Relaxed structures: Ba2CuAg3O4

Biaxial strain was applied to Ba2CuAg3O4 in the (001) plane. Positive strain is tensile. Indices refer to the conventional cell of the ordered crystal (C2/m). On the tetragonal axes of the simpler crystal in which Cu and Ag aren't told apart, (001) is of the type {101}. The atoms and the rest of the lattice relaxed, so that the only stress is the imposed one.

Ba2CuAg3O4 (C2/m), relaxed in PBEsol (VASP):
{"group": "C2/m", "cell": {"a": 11.799, "b": 5.865, "c": 5.688, "beta": 117.29}, "sites": [["Ag", "2b", 0, 0.5, 0], ["Ag", "4e", 0.25, 0.25, 0], ["Ba", "4i", 0.1267, 0, 0.3804], ["Cu", "2d", 0, 0.5, 0.5], ["O", "4i", 0.1135, 0, 0.871], ["O", "4i", 0.1265, 0.5, 0.4015]]}

Ba2CuAg3O4 (C2/m), -1.2% biaxial strain in the (001) plane, relaxed in r2SCAN (VASP):
{"group": "C2/m", "cell": {"a": 11.769, "b": 5.857, "c": 5.756, "beta": 115.96}, "sites": [["Ag", "2b", 0, 0.5, 0], ["Ag", "4e", 0.25, 0.25, 0], ["Ba", "4i", 0.1264, 0, 0.3786], ["Cu", "2d", 0, 0.5, 0.5], ["O", "4i", 0.1126, 0, 0.8665], ["O", "4i", 0.1259, 0.5, 0.3964]]}

Ba2CuAg3O4 (C2/m), -1.2% biaxial strain in the (001) plane, relaxed in PBEsol (VASP):
{"group": "C2/m", "cell": {"a": 11.657, "b": 5.795, "c": 5.709, "beta": 116.14}, "sites": [["Ag", "2b", 0, 0.5, 0], ["Ag", "4e", 0.25, 0.25, 0], ["Ba", "4i", 0.1267, 0, 0.3785], ["Cu", "2d", 0, 0.5, 0.5], ["O", "4i", 0.1123, 0, 0.8643], ["O", "4i", 0.1263, 0.5, 0.3955]]}

Ba2CuAg3O4 (C2/m), +1.2% biaxial strain in the (001) plane, relaxed in r2SCAN (VASP):
{"group": "C2/m", "cell": {"a": 12.055, "b": 5.999, "c": 5.718, "beta": 118.11}, "sites": [["Ag", "2b", 0, 0.5, 0], ["Ag", "4e", 0.25, 0.25, 0], ["Ba", "4i", 0.1264, 0, 0.3816], ["Cu", "2d", 0, 0.5, 0.5], ["O", "4i", 0.115, 0, 0.8758], ["O", "4i", 0.1262, 0.5, 0.4074]]}

Ba2CuAg3O4 (C2/m), +1.2% biaxial strain in the (001) plane, relaxed in PBEsol (VASP):
{"group": "C2/m", "cell": {"a": 11.937, "b": 5.935, "c": 5.673, "beta": 118.36}, "sites": [["Ag", "2d", 0, 0.5, 0.5], ["Ag", "4e", 0.25, 0.25, 0], ["Ba", "4i", 0.1267, 0, 0.3715], ["Cu", "2b", 0, 0.5, 0], ["O", "4i", 0.1148, 0, 0.8543], ["O", "4i", 0.1267, 0.5, 0.3463]]}

Ba2CuAg3O4 (C2/m), +2.4% biaxial strain in the (001) plane, relaxed in r2SCAN (VASP):
{"group": "C2/m", "cell": {"a": 11.985, "b": 6.07, "c": 5.705, "beta": 117.2}, "sites": [["Ag", "2d", 0, 0.5, 0.5], ["Ag", "4e", 0.25, 0.25, 0], ["Ba", "4i", 0.1265, 0, 0.3702], ["Cu", "2b", 0, 0.5, 0], ["O", "4i", 0.1162, 0, 0.8545], ["O", "4i", 0.1262, 0.5, 0.3401]]}

Ba2CuAg3O4 (C2/m), +2.4% biaxial strain in the (001) plane, relaxed in PBEsol (VASP):
{"group": "C2/m", "cell": {"a": 11.82, "b": 6.006, "c": 5.662, "beta": 117.1}, "sites": [["Ag", "2d", 0, 0.5, 0.5], ["Ag", "4e", 0.25, 0.25, 0], ["Ba", "4i", 0.1268, 0, 0.3701], ["Cu", "2b", 0, 0.5, 0], ["O", "4i", 0.1161, 0, 0.8539], ["O", "4i", 0.1268, 0.5, 0.3413]]}

Ba2CuAg3O4 (C2/m), +2.4% biaxial strain in the (001) plane, other dimensions held, relaxed in r2SCAN (VASP):
{"group": "C2/m", "cell": {"a": 12.198, "b": 6.07, "c": 5.763, "beta": 117.61}, "sites": [["Ag", "2b", 0, 0.5, 0], ["Ag", "4e", 0.25, 0.25, 0], ["Ba", "4i", 0.1259, 0, 0.3797], ["Cu", "2d", 0, 0.5, 0.5], ["O", "4i", 0.1169, 0, 0.8752], ["O", "4i", 0.1244, 0.5, 0.4043]]}

Ba2CuAg3O4 (C2/m), +2.4% biaxial strain in the (001) plane, other dimensions held, relaxed in PBEsol (VASP):
{"group": "C2/m", "cell": {"a": 12.082, "b": 6.006, "c": 5.717, "beta": 117.83}, "sites": [["Ag", "2b", 0, 0.5, 0], ["Ag", "4e", 0.25, 0.25, 0], ["Ba", "4i", 0.1262, 0, 0.3799], ["Cu", "2d", 0, 0.5, 0.5], ["O", "4i", 0.1167, 0, 0.8742], ["O", "4i", 0.1249, 0.5, 0.4036]]}
